Relaxed structures: Al2PSb

In Al2PSb at 8 GPa, every Al atom was replaced by B, Ga or In. Each began in the structure of Al2PSb, and the atoms and the lattice relaxed at 8 GPa within its symmetry.

Al2PSb (R3m), at 8 GPa, relaxed in r2SCAN+D3(BJ) (VASP):
{"group": "R3m", "cell": {"a": 3.963, "c": 19.61}, "sites": [["Al", "3a", 0, 0, 0.0092], ["Al", "3a", 0, 0, 0.4917], ["P", "3a", 0, 0, 0.1264], ["Sb", "3a", 0, 0, 0.6226]]}

B2PSb (R3m), at 8 GPa, relaxed in LDA (GPAW):
{"group": "R3m", "cell": {"a": 3.36, "c": 16.57}, "sites": [["B", "3a", 0, 0, 0.0097], ["B", "3a", 0, 0, 0.4917], ["P", "3a", 0, 0, 0.1235], ["Sb", "3a", 0, 0, 0.6252]]}

B2PSb (R3m), at 8 GPa, relaxed in r2SCAN+D3(BJ) (VASP):
{"group": "R3m", "cell": {"a": 3.389, "c": 16.723}, "sites": [["B", "3a", 0, 0, 0.5086], ["B", "3a", 0, 0, 0.9899], ["P", "3a", 0, 0, 0.8768], ["Sb", "3a", 0, 0, 0.3747]]}

Ga2PSb (R3m), at 8 GPa, relaxed in r2SCAN (our DFT code):
{"group": "R3m", "cell": {"a": 3.959, "c": 19.558}, "sites": [["Ga", "3a", 0, 0, 0.0083], ["Ga", "3a", 0, 0, 0.4927], ["P", "3a", 0, 0, 0.1254], ["Sb", "3a", 0, 0, 0.6236]]}

Ga2PSb (R3m), at 8 GPa, relaxed in PBEsol (VASP):
{"group": "R3m", "cell": {"a": 3.943, "c": 19.499}, "sites": [["Ga", "3a", 0, 0, 0.0087], ["Ga", "3a", 0, 0, 0.4923], ["P", "3a", 0, 0, 0.1257], ["Sb", "3a", 0, 0, 0.6233]]}

Ga2PSb (R3m), at 8 GPa, relaxed in LDA (GPAW):
{"group": "R3m", "cell": {"a": 3.93, "c": 19.397}, "sites": [["Ga", "3a", 0, 0, 0.0078], ["Ga", "3a", 0, 0, 0.493], ["P", "3a", 0, 0, 0.1258], ["Sb", "3a", 0, 0, 0.6234]]}

Ga2PSb (R3m), at 8 GPa, relaxed in r2SCAN+D3(BJ) (VASP):
{"group": "R3m", "cell": {"a": 3.943, "c": 19.5}, "sites": [["Ga", "3a", 0, 0, 0.0085], ["Ga", "3a", 0, 0, 0.4925], ["P", "3a", 0, 0, 0.1255], ["Sb", "3a", 0, 0, 0.6235]]}

In2PSb (R3m), at 8 GPa, relaxed in r2SCAN (our DFT code):
{"group": "R3m", "cell": {"a": 4.228, "c": 20.918}, "sites": [["In", "3a", 0, 0, 0.5072], ["In", "3a", 0, 0, 0.9918], ["P", "3a", 0, 0, 0.8737], ["Sb", "3a", 0, 0, 0.3772]]}

In2PSb (R3m), at 8 GPa, relaxed in LDA (GPAW):
{"group": "R3m", "cell": {"a": 4.161, "c": 20.594}, "sites": [["In", "3a", 0, 0, 0.0082], ["In", "3a", 0, 0, 0.4927], ["P", "3a", 0, 0, 0.1265], ["Sb", "3a", 0, 0, 0.6226]]}

In2PSb (R3m), at 8 GPa, relaxed in r2SCAN+D3(BJ) (VASP):
{"group": "R3m", "cell": {"a": 4.21, "c": 20.847}, "sites": [["In", "3a", 0, 0, 0.0083], ["In", "3a", 0, 0, 0.4927], ["P", "3a", 0, 0, 0.1264], ["Sb", "3a", 0, 0, 0.6227]]}
